Relaxed structures: Ag8Cu

In Ag8Cu, every Ag atom was replaced by Li or Cd. Each began in the structure of Ag8Cu, and the atoms and the lattice relaxed within its symmetry.

Ag8Cu (C2/m), relaxed in PBEsol (VASP):
{"group": "C2/m", "cell": {"a": 9.535, "b": 2.833, "c": 11.693, "beta": 113.65}, "sites": [["Ag", "4i", 0.0403, 0.5, 0.2093], ["Ag", "4i", 0.1077, 0, 0.4405], ["Ag", "4i", 0.1743, 0.5, 0.669], ["Ag", "4i", 0.2397, 0, 0.895], ["Cu", "2a", 0, 0, 0]]}

Li8Cu (C2/m), held on the lattice of Ag8Cu, relaxed in PBEsol (VASP):
{"group": "C2/m", "cell": {"a": 9.535, "b": 2.833, "c": 11.693, "beta": 113.65}, "sites": [["Cu", "2a", 0, 0, 0], ["Li", "4i", 0.0261, 0.5, 0.1919], ["Li", "4i", 0.1025, 0, 0.4337], ["Li", "4i", 0.1822, 0.5, 0.672], ["Li", "4i", 0.2469, 0.5, 0.0965]]}
